Relaxed structures: SnSi4C3Ge2

In SnSi4C3Ge2, every Sn atom was replaced by Zr, Hf or Pb. Each began in the structure of SnSi4C3Ge2, and the atoms and the lattice relaxed within its symmetry.

SnSi4C3Ge2 (P3m1), unstable to distortion according to a learned potential, relaxed in PBEsol (our DFT code) (doubtful: the k-mesh, or the interpolation on it, may be too coarse):
{"group": "P3m1", "cell": {"a": 3.119, "c": 17.152}, "sites": [["C", "1a", 0, 0, 0.4919], ["C", "1b", "1/3", "2/3", 0.1997], ["C", "1c", "2/3", "1/3", 0.3453], ["Ge", "1a", 0, 0, 0.9926], ["Ge", "1b", "1/3", "2/3", 0.6709], ["Si", "1a", 0, 0, 0.3815], ["Si", "1b", "1/3", "2/3", 0.09], ["Si", "1b", "1/3", "2/3", 0.5276], ["Si", "1c", "2/3", "1/3", 0.2355], ["Sn", "1a", 0, 0, 0.815]]}

SnSi4C3Ge2 (P3m1), unstable to distortion according to a learned potential, relaxed in r2SCAN (our DFT code):
{"group": "P3m1", "cell": {"a": 3.148, "c": 17.136}, "sites": [["C", "1a", 0, 0, 0.4893], ["C", "1b", "1/3", "2/3", 0.1975], ["C", "1c", "2/3", "1/3", 0.3429], ["Ge", "1a", 0, 0, 0.9992], ["Ge", "1b", "1/3", "2/3", 0.6691], ["Si", "1a", 0, 0, 0.3795], ["Si", "1b", "1/3", "2/3", 0.0876], ["Si", "1b", "1/3", "2/3", 0.5256], ["Si", "1c", "2/3", "1/3", 0.2333], ["Sn", "1a", 0, 0, 0.8259]]}

SnSi4C3Ge2 (P3m1), unstable to distortion according to a learned potential, relaxed in LDA (CP2K):
{"group": "P3m1", "cell": {"a": 3.107, "c": 16.945}, "sites": [["C", "1a", 0, 0, 0.4902], ["C", "1b", "1/3", "2/3", 0.1973], ["C", "1c", "2/3", "1/3", 0.3433], ["Ge", "1a", 0, 0, 0.9964], ["Ge", "1b", "1/3", "2/3", 0.6702], ["Si", "1a", 0, 0, 0.3798], ["Si", "1b", "1/3", "2/3", 0.0872], ["Si", "1b", "1/3", "2/3", 0.5264], ["Si", "1c", "2/3", "1/3", 0.2333], ["Sn", "1a", 0, 0, 0.8259]]}

ZrSi4C3Ge2 (P3m1), unstable to distortion according to a learned potential, relaxed in PBEsol (our DFT code):
{"group": "P3m1", "cell": {"a": 3.104, "c": 16.525}, "sites": [["C", "1a", 0, 0, 0.4988], ["C", "1b", "1/3", "2/3", 0.1954], ["C", "1c", "2/3", "1/3", 0.3466], ["Ge", "1a", 0, 0, 0.9771], ["Ge", "1b", "1/3", "2/3", 0.6822], ["Si", "1a", 0, 0, 0.3846], ["Si", "1b", "1/3", "2/3", 0.0813], ["Si", "1b", "1/3", "2/3", 0.5367], ["Si", "1c", "2/3", "1/3", 0.2326], ["Zr", "1a", 0, 0, 0.8149]]}

PbSi4C3Ge2 (P3m1), unstable to distortion according to a learned potential, relaxed in PBEsol (our DFT code) (doubtful: the k-mesh, or the interpolation on it, may be too coarse):
{"group": "P3m1", "cell": {"a": 3.144, "c": 17.307}, "sites": [["C", "1a", 0, 0, 0.4885], ["C", "1b", "1/3", "2/3", 0.1996], ["C", "1c", "2/3", "1/3", 0.3436], ["Ge", "1a", 0, 0, 0.9995], ["Ge", "1b", "1/3", "2/3", 0.6663], ["Pb", "1a", 0, 0, 0.8233], ["Si", "1a", 0, 0, 0.3793], ["Si", "1b", "1/3", "2/3", 0.091], ["Si", "1b", "1/3", "2/3", 0.524], ["Si", "1c", "2/3", "1/3", 0.2349]]}

PbSi4C3Ge2 (P3m1), unstable to distortion according to a learned potential, relaxed in r2SCAN (our DFT code):
{"group": "P3m1", "cell": {"a": 3.168, "c": 17.313}, "sites": [["C", "1a", 0, 0, 0.4873], ["C", "1b", "1/3", "2/3", 0.1988], ["C", "1c", "2/3", "1/3", 0.3426], ["Ge", "1a", 0, 0, 0.0039], ["Ge", "1b", "1/3", "2/3", 0.665], ["Pb", "1a", 0, 0, 0.8262], ["Si", "1a", 0, 0, 0.3786], ["Si", "1b", "1/3", "2/3", 0.0901], ["Si", "1b", "1/3", "2/3", 0.5233], ["Si", "1c", "2/3", "1/3", 0.2342]]}

PbSi4C3Ge2 (P3m1), unstable to distortion according to a learned potential, relaxed in LDA (CP2K):
{"group": "P3m1", "cell": {"a": 3.123, "c": 17.053}, "sites": [["C", "1a", 0, 0, 0.4888], ["C", "1b", "1/3", "2/3", 0.1981], ["C", "1c", "2/3", "1/3", 0.343], ["Ge", "1a", 0, 0, 0.9998], ["Ge", "1b", "1/3", "2/3", 0.6675], ["Pb", "1a", 0, 0, 0.8265], ["Si", "1a", 0, 0, 0.3792], ["Si", "1b", "1/3", "2/3", 0.0887], ["Si", "1b", "1/3", "2/3", 0.5248], ["Si", "1c", "2/3", "1/3", 0.2337]]}

PbSi4C3Ge2 (P3m1), held on the lattice of SnSi4C3Ge2, relaxed in PBEsol (our DFT code) (doubtful: the k-mesh, or the interpolation on it, may be too coarse):
{"group": "P3m1", "cell": {"a": 3.12, "c": 17.142}, "sites": [["C", "1a", 0, 0, 0.4896], ["C", "1b", "1/3", "2/3", 0.1992], ["C", "1c", "2/3", "1/3", 0.3439], ["Ge", "1a", 0, 0, 0.9969], ["Ge", "1b", "1/3", "2/3", 0.6674], ["Pb", "1a", 0, 0, 0.8231], ["Si", "1a", 0, 0, 0.3798], ["Si", "1b", "1/3", "2/3", 0.0902], ["Si", "1b", "1/3", "2/3", 0.5252], ["Si", "1c", "2/3", "1/3", 0.2347]]}
